Relaxed structures: InAl3As2Sb2

One point defect at a time was put into InAl3As2Sb2: As vacancy; In vacancy; Sb-on-In antisite. The perfect cell has 32 atoms. Its lattice was held, and the atoms relaxed.

InAl3As2Sb2 (Cmm2), relaxed in r2SCAN:
{"group": "Cmm2", "cell": {"a": 8.496, "b": 8.537, "c": 6.03}, "sites": [["Al", "2a", 0, 0, 0.521], ["Al", "4c", 0.25, 0.25, 0.9817], ["As", "4e", 0, 0.2405, 0.7593], ["In", "2b", 0, 0.5, 0.516], ["Sb", "4d", 0.2403, 0, 0.2404]]}

InAl3As2Sb2 (Cmm2), relaxed in PBEsol:
{"group": "Cmm2", "cell": {"a": 8.476, "b": 8.511, "c": 6.011}, "sites": [["Al", "2a", 0, 0, 0.5217], ["Al", "4c", 0.25, 0.25, 0.9816], ["As", "4e", 0, 0.2411, 0.7592], ["In", "2b", 0, 0.5, 0.5154], ["Sb", "4d", 0.24, 0, 0.2406]]}

InAl3As2Sb2 (Cmm2), relaxed in r2SCAN+D3(BJ):
{"group": "Cmm2", "cell": {"a": 8.455, "b": 8.496, "c": 6.001}, "sites": [["Al", "2a", 0, 0, 0.5211], ["Al", "4c", 0.25, 0.25, 0.9815], ["As", "4e", 0, 0.2404, 0.7594], ["In", "2b", 0, 0.5, 0.5163], ["Sb", "4d", 0.2402, 0, 0.2404]]}

A neutral As vacancy in InAl3As2Sb2 (Cmm2), 32-atom cell, spin-polarized, relaxed in r2SCAN:
31
Lattice="0 8.4963 -6.03 0 8.4963 6.03 8.5366 0 6.03" pbc="T T T"
Sb 0.058 6.379 -1.448
Sb 0.058 10.614 -1.448
Sb 0.136 2.004 -1.299
Sb 0.136 14.989 -1.299
Al 6.38 6.368 0.037
Al 6.38 10.624 0.037
Al 2.254 6.436 0.065
Al 2.254 10.557 0.065
Al 2.336 2.173 0.311
Al 2.336 14.82 0.311
As 6.367 8.496 1.412
As 2.282 4.365 1.475
As 1.995 8.496 1.461
As 2.282 12.627 1.475
Al 4.309 4.203 2.926
In 0.043 4.346 2.915
In 0.043 12.647 2.915
Al 4.309 12.789 2.926
In 4.165 8.496 2.97
Al 7.999 8.496 3.204
Sb 4.276 1.978 4.377
Sb 4.276 15.015 4.377
Sb 4.335 6.261 4.606
Sb 4.335 10.732 4.606
Al 6.454 6.403 6.181
Al 6.454 10.589 6.181
As 6.341 4.248 7.474
As 6.405 8.496 7.547
As 6.341 12.744 7.474
In 3.624 8.496 8.169
Al 8.492 8.496 8.997

A neutral As vacancy in InAl3As2Sb2 (Cmm2), 32-atom cell, spin-polarized, relaxed in PBEsol:
31
Lattice="0 8.4757 -6.0113 0 8.4757 6.0113 8.511 0 6.0113" pbc="T T T"
Sb 0.068 6.357 -1.446
Sb 0.068 10.594 -1.446
Sb 0.149 1.998 -1.283
Sb 0.149 14.954 -1.283
Al 6.362 6.354 0.034
Al 6.362 10.598 0.034
Al 2.26 6.426 0.062
Al 2.26 10.526 0.062
Al 2.334 2.142 0.341
Al 2.334 14.809 0.341
As 6.338 8.476 1.402
As 2.274 4.354 1.469
As 1.979 8.476 1.463
As 2.274 12.597 1.469
Al 4.294 4.181 2.919
In 0.041 4.343 2.905
In 0.041 12.608 2.905
Al 4.294 12.771 2.919
In 4.152 8.476 2.964
Al 7.997 8.476 3.178
Sb 4.27 1.936 4.343
Sb 4.27 15.015 4.343
Sb 4.317 6.242 4.596
Sb 4.317 10.71 4.596
Al 6.438 6.396 6.16
Al 6.438 10.555 6.16
As 6.32 4.24 7.449
As 6.32 12.711 7.449
As 6.356 8.476 7.542
In 3.572 8.476 8.099
Al 8.452 8.476 8.98

A neutral As vacancy in InAl3As2Sb2 (Cmm2), 32-atom cell, spin-polarized, relaxed in r2SCAN+D3(BJ):
31
Lattice="0 8.4554 -6.001 0 8.4554 6.001 8.4955 0 6.001" pbc="T T T"
Sb 0.062 6.348 -1.445
Sb 0.062 10.563 -1.445
Sb 0.141 1.992 -1.287
Sb 0.141 14.919 -1.287
Al 6.349 6.339 0.035
Al 6.349 10.572 0.035
Al 2.246 6.405 0.063
Al 2.246 10.506 0.063
Al 2.323 2.149 0.325
Al 2.323 14.762 0.325
As 6.336 8.455 1.403
As 2.272 4.344 1.466
As 1.98 8.455 1.454
As 2.272 12.567 1.466
Al 4.288 4.183 2.913
In 0.043 4.33 2.9
In 0.043 12.581 2.9
Al 4.288 12.728 2.913
In 4.144 8.455 2.956
Al 7.978 8.455 3.173
Sb 4.257 1.96 4.349
Sb 4.257 14.951 4.349
Sb 4.311 6.23 4.588
Sb 4.311 10.681 4.588
Al 6.425 6.375 6.151
Al 6.425 10.536 6.151
As 6.31 4.227 7.436
As 6.31 12.684 7.436
As 6.364 8.455 7.517
In 3.586 8.455 8.123
Al 8.446 8.455 8.956

A neutral In vacancy in InAl3As2Sb2 (Cmm2), 32-atom cell, relaxed in r2SCAN:
{"group": "Fmm2", "cell": {"a": 16.993, "b": 17.073, "c": 12.06}, "sites": [["Al", "8c", 0, 0.2437, 0.486], ["Al", "8d", 0.2367, 0, 0.4856], ["Al", "16e", 0.1208, 0.1226, 0.76], ["Al", "16e", 0.121, 0.125, 0.2611], ["As", "8c", 0, 0.1209, 0.378], ["As", "8c", 0, 0.1313, 0.8773], ["As", "16e", 0.2491, 0.1197, 0.367], ["In", "4a", 0, 0, 0.9971], ["In", "8b", 0.25, 0.25, 0.491], ["Sb", "8d", 0.0963, 0, 0.6219], ["Sb", "8d", 0.1383, 0, 0.129], ["Sb", "16e", 0.1193, 0.2486, 0.6302]]}

A neutral In vacancy in InAl3As2Sb2 (Cmm2), 32-atom cell, relaxed in PBEsol:
{"group": "Fmm2", "cell": {"a": 16.951, "b": 17.022, "c": 12.023}, "sites": [["Al", "8c", 0, 0.2426, 0.4845], ["Al", "8d", 0.2358, 0, 0.4856], ["Al", "16e", 0.1199, 0.1248, 0.262], ["Al", "16e", 0.1209, 0.1217, 0.7591], ["As", "8c", 0, 0.1162, 0.3826], ["As", "8c", 0, 0.1313, 0.8771], ["As", "16e", 0.2489, 0.12, 0.3667], ["In", "4a", 0, 0, 0.9975], ["In", "8b", 0.25, 0.25, 0.4914], ["Sb", "8d", 0.0946, 0, 0.6188], ["Sb", "8d", 0.1388, 0, 0.129], ["Sb", "16e", 0.1188, 0.2487, 0.6304]]}

A neutral In vacancy in InAl3As2Sb2 (Cmm2), 32-atom cell, relaxed in r2SCAN+D3(BJ):
{"group": "Fmm2", "cell": {"a": 16.911, "b": 16.991, "c": 12.002}, "sites": [["Al", "8c", 0, 0.2431, 0.4856], ["Al", "8d", 0.2361, 0, 0.4857], ["Al", "16e", 0.1207, 0.1248, 0.2613], ["Al", "16e", 0.1208, 0.1224, 0.7599], ["As", "8c", 0, 0.1193, 0.3792], ["As", "8c", 0, 0.1315, 0.8774], ["As", "16e", 0.2491, 0.1196, 0.3668], ["In", "4a", 0, 0, 0.9974], ["In", "8b", 0.25, 0.25, 0.4908], ["Sb", "8d", 0.0954, 0, 0.621], ["Sb", "8d", 0.1387, 0, 0.1287], ["Sb", "16e", 0.1192, 0.2487, 0.6304]]}

A neutral Sb-on-In antisite in InAl3As2Sb2 (Cmm2), 32-atom cell, relaxed in r2SCAN:
{"group": "Fmm2", "cell": {"a": 16.993, "b": 17.073, "c": 12.06}, "sites": [["Al", "8c", 0, 0.243, 0.9914], ["Al", "8d", 0.2492, 0, 0.9903], ["Al", "16e", 0.1236, 0.1255, 0.7596], ["Al", "16e", 0.1256, 0.1275, 0.2607], ["As", "8c", 0, 0.1259, 0.8715], ["As", "8c", 0, 0.1456, 0.366], ["As", "16e", 0.2488, 0.1196, 0.8701], ["In", "4a", 0, 0, 0.9959], ["In", "8b", 0.25, 0.25, 0.4902], ["Sb", "4a", 0, 0, 0.4776], ["Sb", "8d", 0.1286, 0, 0.6302], ["Sb", "8d", 0.1299, 0, 0.1347], ["Sb", "16e", 0.1211, 0.2498, 0.629]]}

A neutral Sb-on-In antisite in InAl3As2Sb2 (Cmm2), 32-atom cell, relaxed in PBEsol:
{"group": "Fmm2", "cell": {"a": 16.951, "b": 17.022, "c": 12.023}, "sites": [["Al", "8c", 0, 0.2433, 0.992], ["Al", "8d", 0.2494, 0, 0.9902], ["Al", "16e", 0.1235, 0.1255, 0.7597], ["Al", "16e", 0.1259, 0.1272, 0.2606], ["As", "8c", 0, 0.1261, 0.8718], ["As", "8c", 0, 0.1448, 0.3657], ["As", "16e", 0.2486, 0.1197, 0.8701], ["In", "4a", 0, 0, 0.996], ["In", "8b", 0.25, 0.25, 0.4899], ["Sb", "4a", 0, 0, 0.4775], ["Sb", "8d", 0.1288, 0, 0.6303], ["Sb", "8d", 0.1301, 0, 0.1343], ["Sb", "16e", 0.1212, 0.2499, 0.6291]]}

A neutral Sb-on-In antisite in InAl3As2Sb2 (Cmm2), 32-atom cell, relaxed in r2SCAN+D3(BJ):
{"group": "Fmm2", "cell": {"a": 16.911, "b": 16.991, "c": 12.002}, "sites": [["Al", "8c", 0, 0.2426, 0.9918], ["Al", "8d", 0.2492, 0, 0.9905], ["Al", "16e", 0.1235, 0.1254, 0.7595], ["Al", "16e", 0.1256, 0.1275, 0.2611], ["As", "8c", 0, 0.1258, 0.8714], ["As", "8c", 0, 0.1462, 0.366], ["As", "16e", 0.2486, 0.1194, 0.8701], ["In", "4a", 0, 0, 0.9961], ["In", "8b", 0.25, 0.25, 0.4898], ["Sb", "4a", 0, 0, 0.4762], ["Sb", "8d", 0.1283, 0, 0.6296], ["Sb", "8d", 0.1299, 0, 0.1352], ["Sb", "16e", 0.1212, 0.2498, 0.6291]]}
